Relaxed structures: FeSn2

In FeSn2, one Sn atom in 24 (site 1 of 2) was replaced by Be, Ca or Y. All runs used one cell of 36 atoms, in which the atoms and the lattice relaxed.

Be substituting for Sn (site 1 of 2) in FeSn2 (Fmmm), 1 in 24, spin-polarized, relaxed in r2SCAN:
{"group": "Cmm2", "cell": {"a": 9.287, "b": 15.85, "c": 9.287}, "sites": [["Be", "2a", 0, 0, 0.5133], ["Fe", "4c", 0.25, 0.25, 0.5027], ["Fe", "4c", 0.25, 0.25, 0.9998], ["Fe", "8f", 0.2472, 0.0818, 0.501], ["Fe", "8f", 0.2496, 0.4161, 0.0025], ["Sn", "2a", 0, 0, 0.9188], ["Sn", "2b", 0, 0.5, 0.0887], ["Sn", "2b", 0, 0.5, 0.4135], ["Sn", "4d", 0.1629, 0, 0.2526], ["Sn", "4d", 0.1674, 0.5, 0.7481], ["Sn", "4e", 0, 0.1613, 0.4219], ["Sn", "4e", 0, 0.1674, 0.0951], ["Sn", "4e", 0, 0.3331, 0.9115], ["Sn", "4e", 0, 0.3333, 0.5888], ["Sn", "8f", 0.1586, 0.1634, 0.7501], ["Sn", "8f", 0.1606, 0.3325, 0.2527]]}

Be substituting for Sn (site 1 of 2) in FeSn2 (Fmmm), 1 in 24, spin-polarized, relaxed in PBEsol:
{"group": "Cmm2", "cell": {"a": 9.097, "b": 15.592, "c": 9.063}, "sites": [["Be", "2a", 0, 0, 0.562], ["Fe", "4c", 0.25, 0.25, 0], ["Fe", "4c", 0.25, 0.25, 0.5016], ["Fe", "8f", 0.2479, 0.0814, 0.5011], ["Fe", "8f", 0.2493, 0.4166, 0.0014], ["Sn", "2a", 0, 0, 0.8953], ["Sn", "2b", 0, 0.5, 0.0874], ["Sn", "2b", 0, 0.5, 0.4131], ["Sn", "4d", 0.1622, 0, 0.2509], ["Sn", "4d", 0.1666, 0.5, 0.7486], ["Sn", "4e", 0, 0.1584, 0.4226], ["Sn", "4e", 0, 0.1645, 0.0909], ["Sn", "4e", 0, 0.3325, 0.5867], ["Sn", "4e", 0, 0.3327, 0.9124], ["Sn", "8f", 0.1613, 0.1647, 0.7493], ["Sn", "8f", 0.162, 0.3324, 0.252]]}

Ca substituting for Sn (site 1 of 2) in FeSn2 (Fmmm), 1 in 24, spin-polarized, relaxed in r2SCAN:
{"group": "Cmm2", "cell": {"a": 9.434, "b": 15.988, "c": 9.293}, "sites": [["Ca", "2a", 0, 0, 0.6089], ["Fe", "4c", 0.25, 0.25, 0.4975], ["Fe", "4c", 0.25, 0.25, 0.995], ["Fe", "8f", 0.2402, 0.4133, 0.4962], ["Fe", "8f", 0.2482, 0.4167, 0.9996], ["Sn", "2a", 0, 0, 0.9496], ["Sn", "2b", 0, 0.5, 0.0869], ["Sn", "2b", 0, 0.5, 0.4093], ["Sn", "4d", 0.1625, 0, 0.2616], ["Sn", "4d", 0.1639, 0.5, 0.7441], ["Sn", "4e", 0, 0.1624, 0.4127], ["Sn", "4e", 0, 0.1708, 0.0901], ["Sn", "4e", 0, 0.331, 0.5846], ["Sn", "4e", 0, 0.3336, 0.9072], ["Sn", "8f", 0.16, 0.3326, 0.247], ["Sn", "8f", 0.1609, 0.1647, 0.7471]]}

Ca substituting for Sn (site 1 of 2) in FeSn2 (Fmmm), 1 in 24, spin-polarized, relaxed in PBEsol:
{"group": "Cmm2", "cell": {"a": 9.195, "b": 15.764, "c": 9.086}, "sites": [["Ca", "2a", 0, 0, 0.6003], ["Fe", "4c", 0.25, 0.25, 0.4979], ["Fe", "4c", 0.25, 0.25, 0.9958], ["Fe", "8f", 0.2398, 0.4126, 0.4964], ["Fe", "8f", 0.2488, 0.4174, 0.0009], ["Sn", "2a", 0, 0, 0.9418], ["Sn", "2b", 0, 0.5, 0.0861], ["Sn", "2b", 0, 0.5, 0.4101], ["Sn", "4d", 0.1642, 0, 0.2596], ["Sn", "4d", 0.1645, 0.5, 0.7443], ["Sn", "4e", 0, 0.1636, 0.4146], ["Sn", "4e", 0, 0.17, 0.0898], ["Sn", "4e", 0, 0.3314, 0.5849], ["Sn", "4e", 0, 0.3336, 0.9092], ["Sn", "8f", 0.162, 0.3324, 0.2471], ["Sn", "8f", 0.1627, 0.165, 0.7479]]}

Y substituting for Sn (site 1 of 2) in FeSn2 (Fmmm), 1 in 24, spin-polarized, relaxed in r2SCAN:
{"group": "Cmm2", "cell": {"a": 9.429, "b": 15.971, "c": 9.293}, "sites": [["Fe", "4c", 0.25, 0.25, 0.4974], ["Fe", "4c", 0.25, 0.25, 0.9956], ["Fe", "8f", 0.241, 0.4137, 0.4986], ["Fe", "8f", 0.2479, 0.4169, 0.0035], ["Sn", "2a", 0, 0, 0.928], ["Sn", "2b", 0, 0.5, 0.0881], ["Sn", "2b", 0, 0.5, 0.4101], ["Sn", "4d", 0.1613, 0, 0.2611], ["Sn", "4d", 0.1644, 0.5, 0.747], ["Sn", "4e", 0, 0.166, 0.4115], ["Sn", "4e", 0, 0.167, 0.0883], ["Sn", "4e", 0, 0.3316, 0.5871], ["Sn", "4e", 0, 0.3323, 0.9102], ["Sn", "8f", 0.1601, 0.3328, 0.2473], ["Sn", "8f", 0.1606, 0.1636, 0.747], ["Y", "2a", 0, 0, 0.5916]]}

Y substituting for Sn (site 1 of 2) in FeSn2 (Fmmm), 1 in 24, spin-polarized, relaxed in PBEsol:
{"group": "Cmm2", "cell": {"a": 9.186, "b": 15.771, "c": 9.077}, "sites": [["Fe", "4c", 0.25, 0.25, 0.4983], ["Fe", "4c", 0.25, 0.25, 0.996], ["Fe", "8f", 0.2412, 0.4123, 0.4986], ["Fe", "8f", 0.2485, 0.4177, 0.0035], ["Sn", "2a", 0, 0, 0.9252], ["Sn", "2b", 0, 0.5, 0.0879], ["Sn", "2b", 0, 0.5, 0.4123], ["Sn", "4d", 0.1637, 0, 0.2589], ["Sn", "4d", 0.1651, 0.5, 0.7467], ["Sn", "4e", 0, 0.1666, 0.4127], ["Sn", "4e", 0, 0.1672, 0.0879], ["Sn", "4e", 0, 0.3318, 0.5872], ["Sn", "4e", 0, 0.3331, 0.9115], ["Sn", "8f", 0.162, 0.3326, 0.2477], ["Sn", "8f", 0.1626, 0.1644, 0.7482], ["Y", "2a", 0, 0, 0.585]]}
